Relaxed structures: La2ScInO6

Shear strain was applied to La2ScInO6 between [010] and [001]. The strain is the decrease of the right angle between them, in hundredths of a radian. Indices refer to the conventional cell of the ordered crystal (P21/c). Only the atoms relaxed in the strained cells.

La2ScInO6 (P21/c), +1.12% shear strain between [010] and [001], relaxed in PBE (VASP):
{"group": "P-1", "cell": {"a": 5.73, "b": 5.921, "c": 8.269, "alpha": 89.93, "beta": 90.0, "gamma": 89.36}, "sites": [["In", "1f", 0.5, 0, 0.5], ["In", "1g", 0, 0.5, 0.5], ["La", "2i", 0.0156, 0.9489, 0.2448], ["La", "2i", 0.4862, 0.4486, 0.245], ["O", "2i", 0.1101, 0.4575, 0.7562], ["O", "2i", 0.1947, 0.1971, 0.435], ["O", "2i", 0.203, 0.2029, 0.055], ["O", "2i", 0.2967, 0.703, 0.0542], ["O", "2i", 0.3048, 0.6975, 0.4359], ["O", "2i", 0.3899, 0.9584, 0.7562], ["Sc", "1c", 0, 0.5, 0], ["Sc", "1d", 0.5, 0, 0]]}

La2ScInO6 (P21/c), +2.25% shear strain between [010] and [001], relaxed in PBE (VASP):
{"group": "P-1", "cell": {"a": 5.73, "b": 5.921, "c": 8.269, "alpha": 89.93, "beta": 90.0, "gamma": 88.71}, "sites": [["In", "1f", 0.5, 0, 0.5], ["In", "1g", 0, 0.5, 0.5], ["La", "2i", 0.0166, 0.949, 0.2447], ["La", "2i", 0.4872, 0.4485, 0.2451], ["O", "2i", 0.1101, 0.457, 0.7562], ["O", "2i", 0.1944, 0.1969, 0.4346], ["O", "2i", 0.2027, 0.2027, 0.0554], ["O", "2i", 0.2967, 0.703, 0.0539], ["O", "2i", 0.3047, 0.6976, 0.4363], ["O", "2i", 0.3898, 0.9588, 0.7562], ["Sc", "1c", 0, 0.5, 0], ["Sc", "1d", 0.5, 0, 0]]}

La2ScInO6 (P21/c), +3.38% shear strain between [010] and [001], relaxed in PBE (VASP):
{"group": "P-1", "cell": {"a": 5.73, "b": 5.922, "c": 8.269, "alpha": 89.93, "beta": 90.0, "gamma": 88.06}, "sites": [["In", "1f", 0.5, 0, 0.5], ["In", "1g", 0, 0.5, 0.5], ["La", "2i", 0.0175, 0.9492, 0.2446], ["La", "2i", 0.4884, 0.4483, 0.2452], ["O", "2i", 0.1101, 0.4564, 0.7562], ["O", "2i", 0.1941, 0.1966, 0.4341], ["O", "2i", 0.2024, 0.2024, 0.0558], ["O", "2i", 0.2967, 0.7029, 0.0535], ["O", "2i", 0.3045, 0.6977, 0.4368], ["O", "2i", 0.3897, 0.9592, 0.7563], ["Sc", "1c", 0, 0.5, 0], ["Sc", "1d", 0.5, 0, 0]]}
